Relaxed structures: W2Te3S

In a sheet of W2Te3S, every W atom was replaced by Ti or Re. Each began in the structure of W2Te3S, and the atoms and the in-plane lattice relaxed within its symmetry.

A sheet of Ti2Te3S, relaxed in PBEsol (GPAW):
6
Lattice="6.261 0 0 0 3.3845 0 0 0 16.6758" pbc="T T F"
Te 0.978 1.692 6.441
Te 4.114 0 6.553
Ti 2.03 0 8.423
Ti 5.308 1.692 8.414
S 1.008 1.692 9.752
Te 4.106 0 10.243

A sheet of Re2Te3S, held on the lattice of W2Te3S, relaxed in PBEsol (GPAW):
6
Lattice="5.8696 0 0 0 3.3996 0 0 0 16.7829" pbc="T T F"
Te 0.96 1.7 6.334
Te 3.801 0 6.855
Re 1.589 0 8.445
Re 5.227 1.7 8.422
Te 3.832 0 10.022
S 1.037 1.7 10.036
